Relaxed structures: Ga3AlSe2S2

A uniaxial stress strained Ga3AlSe2S2 along [1-100]. Positive strain is tensile. The atoms and the rest of the lattice relaxed, so that the only stress is the imposed one.

Ga3AlSe2S2 (P3m1), relaxed in rev-vdW-DF2 (VASP):
{"group": "P3m1", "cell": {"a": 3.688, "c": 15.839}, "sites": [["Al", "1b", "1/3", "2/3", 0.1622], ["Ga", "1b", "1/3", "2/3", 0.3198], ["Ga", "1c", "2/3", "1/3", 0.6803], ["Ga", "1c", "2/3", "1/3", 0.835], ["S", "1b", "1/3", "2/3", 0.9019], ["S", "1c", "2/3", "1/3", 0.0995], ["Se", "1b", "1/3", "2/3", 0.6032], ["Se", "1c", "2/3", "1/3", 0.398]]}

Ga3AlSe2S2 (P3m1), relaxed in r2SCAN+D3(BJ) (VASP):
{"group": "P3m1", "cell": {"a": 3.66, "c": 15.823}, "sites": [["Al", "1b", "1/3", "2/3", 0.1632], ["Ga", "1b", "1/3", "2/3", 0.32], ["Ga", "1c", "2/3", "1/3", 0.6803], ["Ga", "1c", "2/3", "1/3", 0.8339], ["S", "1b", "1/3", "2/3", 0.8996], ["S", "1c", "2/3", "1/3", 0.1016], ["Se", "1b", "1/3", "2/3", 0.6048], ["Se", "1c", "2/3", "1/3", 0.3966]]}

Ga3AlSe2S2 (P3m1), -1.2% uniaxial strain along [1-100], relaxed in HSE06+D3 (VASP):
{"group": "Cm", "cell": {"a": 6.272, "b": 3.676, "c": 16.269, "beta": 90.03}, "sites": [["Al", "2a", 0.332, 0, 0.8346], ["Ga", "2a", 0.168, 0.5, 0.1679], ["Ga", "2a", 0.169, 0.5, 0.3186], ["Ga", "2a", 0.3309, 0, 0.6811], ["S", "2a", 0.1669, 0.5, 0.8952], ["S", "2a", 0.3333, 0, 0.1039], ["Se", "2a", 0.1659, 0.5, 0.6064], ["Se", "2a", 0.334, 0, 0.3924]]}

Ga3AlSe2S2 (P3m1), -1.2% uniaxial strain along [1-100], relaxed in rev-vdW-DF2 (VASP):
{"group": "Cm", "cell": {"a": 6.311, "b": 3.699, "c": 15.874, "beta": 90.01}, "sites": [["Al", "2a", 0.3344, 0, 0.1625], ["Ga", "2a", 0.1656, 0.5, 0.8348], ["Ga", "2a", 0.1663, 0.5, 0.6805], ["Ga", "2a", 0.3337, 0, 0.3197], ["S", "2a", 0.1692, 0.5, 0.0993], ["S", "2a", 0.331, 0, 0.902], ["Se", "2a", 0.1688, 0.5, 0.3981], ["Se", "2a", 0.3311, 0, 0.603]]}

Ga3AlSe2S2 (P3m1), -1.2% uniaxial strain along [1-100], relaxed in r2SCAN+D3(BJ) (VASP):
{"group": "Cm", "cell": {"a": 6.264, "b": 3.673, "c": 15.885, "beta": 90.08}, "sites": [["Al", "2a", 0.3368, 0, 0.1629], ["Ga", "2a", 0.1629, 0.5, 0.6812], ["Ga", "2a", 0.163, 0.5, 0.8342], ["Ga", "2a", 0.3373, 0, 0.3191], ["S", "2a", 0.1715, 0.5, 0.101], ["S", "2a", 0.3285, 0, 0.9001], ["Se", "2a", 0.1725, 0.5, 0.3959], ["Se", "2a", 0.3275, 0, 0.6055]]}

Ga3AlSe2S2 (P3m1), +1.2% uniaxial strain along [1-100], relaxed in HSE06+D3 (VASP):
{"group": "Cm", "cell": {"a": 6.425, "b": 3.656, "c": 16.187, "beta": 90.01}, "sites": [["Al", "2a", 0.1685, 0.5, 0.1648], ["Ga", "2a", 0.1677, 0.5, 0.3191], ["Ga", "2a", 0.3316, 0, 0.8327], ["Ga", "2a", 0.3321, 0, 0.6812], ["S", "2a", 0.1638, 0.5, 0.896], ["S", "2a", 0.3364, 0, 0.105], ["Se", "2a", 0.1639, 0.5, 0.608], ["Se", "2a", 0.336, 0, 0.3932]]}

Ga3AlSe2S2 (P3m1), +1.2% uniaxial strain along [1-100], relaxed in rev-vdW-DF2 (VASP):
{"group": "Cm", "cell": {"a": 6.465, "b": 3.678, "c": 15.798, "beta": 90.0}, "sites": [["Al", "2a", 0.1677, 0.5, 0.162], ["Ga", "2a", 0.1668, 0.5, 0.32], ["Ga", "2a", 0.3324, 0, 0.8353], ["Ga", "2a", 0.3331, 0, 0.6801], ["S", "2a", 0.1646, 0.5, 0.9017], ["S", "2a", 0.3356, 0, 0.0997], ["Se", "2a", 0.1648, 0.5, 0.6033], ["Se", "2a", 0.335, 0, 0.3979]]}

Ga3AlSe2S2 (P3m1), +1.2% uniaxial strain along [1-100], relaxed in r2SCAN+D3(BJ) (VASP):
{"group": "Cm", "cell": {"a": 6.416, "b": 3.65, "c": 15.785, "beta": 90.01}, "sites": [["Al", "2a", 0.1655, 0.5, 0.1629], ["Ga", "2a", 0.1639, 0.5, 0.3201], ["Ga", "2a", 0.3353, 0, 0.6802], ["Ga", "2a", 0.3354, 0, 0.8342], ["S", "2a", 0.1674, 0.5, 0.8995], ["S", "2a", 0.3334, 0, 0.1017], ["Se", "2a", 0.1668, 0.5, 0.605], ["Se", "2a", 0.3323, 0, 0.3964]]}

Ga3AlSe2S2 (P3m1), +2.4% uniaxial strain along [1-100], relaxed in HSE06+D3 (VASP):
{"group": "Cm", "cell": {"a": 6.501, "b": 3.646, "c": 16.145, "beta": 90.02}, "sites": [["Al", "2a", 0.1693, 0.5, 0.1645], ["Ga", "2a", 0.168, 0.5, 0.3192], ["Ga", "2a", 0.3307, 0, 0.833], ["Ga", "2a", 0.3319, 0, 0.6811], ["S", "2a", 0.1621, 0.5, 0.896], ["S", "2a", 0.3383, 0, 0.1051], ["Se", "2a", 0.1621, 0.5, 0.6083], ["Se", "2a", 0.3377, 0, 0.3929]]}

Ga3AlSe2S2 (P3m1), +2.4% uniaxial strain along [1-100], relaxed in rev-vdW-DF2 (VASP):
{"group": "Cm", "cell": {"a": 6.541, "b": 3.669, "c": 15.742, "beta": 90.0}, "sites": [["Al", "2a", 0.1688, 0.5, 0.8383], ["Ga", "2a", 0.167, 0.5, 0.6797], ["Ga", "2a", 0.3313, 0, 0.1644], ["Ga", "2a", 0.3327, 0, 0.3202], ["S", "2a", 0.1626, 0.5, 0.0982], ["S", "2a", 0.3379, 0, 0.9002], ["Se", "2a", 0.163, 0.5, 0.3968], ["Se", "2a", 0.3367, 0, 0.602]]}

Ga3AlSe2S2 (P3m1), +2.4% uniaxial strain along [1-100], relaxed in r2SCAN+D3(BJ) (VASP):
{"group": "Cm", "cell": {"a": 6.492, "b": 3.641, "c": 15.726, "beta": 90.04}, "sites": [["Al", "2a", 0.1662, 0.5, 0.1622], ["Ga", "2a", 0.1645, 0.5, 0.32], ["Ga", "2a", 0.3344, 0, 0.8349], ["Ga", "2a", 0.3348, 0, 0.6801], ["S", "2a", 0.1655, 0.5, 0.8998], ["S", "2a", 0.3353, 0, 0.1015], ["Se", "2a", 0.1648, 0.5, 0.6053], ["Se", "2a", 0.3344, 0, 0.3961]]}

Ga3AlSe2S2 (P3m1), +2.4% uniaxial strain along [1-100], other dimensions held, relaxed in HSE06+D3 (VASP):
{"group": "Cm", "cell": {"a": 6.501, "b": 3.665, "c": 16.218, "beta": 90.0}, "sites": [["Al", "2a", 0.1688, 0.5, 0.8354], ["Ga", "2a", 0.1674, 0.5, 0.6813], ["Ga", "2a", 0.3315, 0, 0.167], ["Ga", "2a", 0.3323, 0, 0.3184], ["S", "2a", 0.1631, 0.5, 0.1045], ["S", "2a", 0.3373, 0, 0.8944], ["Se", "2a", 0.1631, 0.5, 0.3908], ["Se", "2a", 0.3365, 0, 0.6081]]}

Ga3AlSe2S2 (P3m1), +2.4% uniaxial strain along [1-100], other dimensions held, relaxed in rev-vdW-DF2 (VASP):
{"group": "Cm", "cell": {"a": 6.541, "b": 3.688, "c": 15.837, "beta": 90.0}, "sites": [["Al", "2a", 0.168, 0.5, 0.838], ["Ga", "2a", 0.1664, 0.5, 0.6802], ["Ga", "2a", 0.3321, 0, 0.1647], ["Ga", "2a", 0.3334, 0, 0.3198], ["S", "2a", 0.1638, 0.5, 0.0991], ["S", "2a", 0.3366, 0, 0.8993], ["Se", "2a", 0.1642, 0.5, 0.3957], ["Se", "2a", 0.3355, 0, 0.6031]]}

Ga3AlSe2S2 (P3m1), +2.4% uniaxial strain along [1-100], other dimensions held, relaxed in r2SCAN+D3(BJ) (VASP):
{"group": "Cm", "cell": {"a": 6.492, "b": 3.66, "c": 15.826, "beta": 90.0}, "sites": [["Al", "2a", 0.1658, 0.5, 0.8375], ["Ga", "2a", 0.1645, 0.5, 0.6806], ["Ga", "2a", 0.3344, 0, 0.1653], ["Ga", "2a", 0.3353, 0, 0.3192], ["S", "2a", 0.1659, 0.5, 0.101], ["S", "2a", 0.3345, 0, 0.8977], ["Se", "2a", 0.166, 0.5, 0.3935], ["Se", "2a", 0.3336, 0, 0.6052]]}
